Crystal record: YNiCu (P-6m2)

The starting structure is a calculated one from the Alexandria database (agm003160143).

We optimised the atoms and lattice with plane-wave PBEsol in our DFT code, keeping the symmetry. For comparison we relaxed it with the hybrid HSE06 (our DFT code).

Computing times, on virtual CPUs of a shared AMD EPYC server
Method | k-points | One run
PBEsol (our DFT code) | 10×10×10 | 23 s on 1 CPU
r2SCAN (our DFT code) | 10×10×10 | 19 s on 1 CPU
HSE06 (our DFT code) | 8×8×8 | 54 s on 2 CPUs
HISS (our DFT code) | 8×8×8 | 46 s on 2 CPUs
One run is the wall time to compute the 3-atom cell from scratch, at fixed geometry with those k-points, plus any analysis of its bands, orbitals and charges, which differs between methods.

PBEsol: This metal's shear constants change too much with the k-mesh or smearing to give. The properties listed below are for a state with no moment on Ni. The plasma energy is the unscreened one, from the bands' slopes on the Fermi surface, which was sampled on a fine grid of its own, and not on the k-mesh. It is not the plasmon's energy, which is shifted by transitions between bands. Among metals that have been measured, Drude fits to optical data mostly come within 10% of such values for simple and noble metals. They are up to about 40% lower for transition metals and their compounds, and lower still for strongly correlated ones. The mean over directions is a root mean square. The product ρλ of resistivity and mean free path follows from the Fermi surface alone, which was sampled on a fine grid of its own, and not on the k-mesh. It assumes one mean free path λ for all electrons, and gives neither ρ nor λ by itself. The smaller it is, the less resistivity a thin film's or wire's surfaces add. As a guide to real films it is rough: among metals that have been measured, fits to resistivity against thickness match it for some, and are larger for most, at times tenfold. The mean over directions is a harmonic one. HSE06 tends to make a metal's bands too wide and its moments too large, so a GGA is often nearer to measurement.

The crystal is hexagonal (P-6m2). Its primitive cell in fractional coordinates:
a, b, c = 4.056, 4.056, 3.606 Å; α, β, γ = 90°, 90°, 120°
Ni 0.3333 0.6667 0.5
Cu 0.6667 0.3333 0.5
Y 0 0 0

Formation energy (eV/atom): PBEsol gives −0.283, HSE06 gives −0.289
Volume per atom (Å³): PBEsol gives 17.13, HSE06 gives 17.80
Drude plasma energy (mean over directions), in eV: PBEsol gives 4.57
Resistivity times mean free path, ρλ (mean over directions), in 10⁻¹⁶ Ω m²: PBEsol gives 11.1

It has no band gap in PBEsol. It has none in HSE06 or HISS either.

At 0 K, PBEsol finds an imaginary vibration in a supercell of 192 atoms, which may only come from too few k-points, though PBEsol in the program VASP finds no imaginary vibration at the zone centre.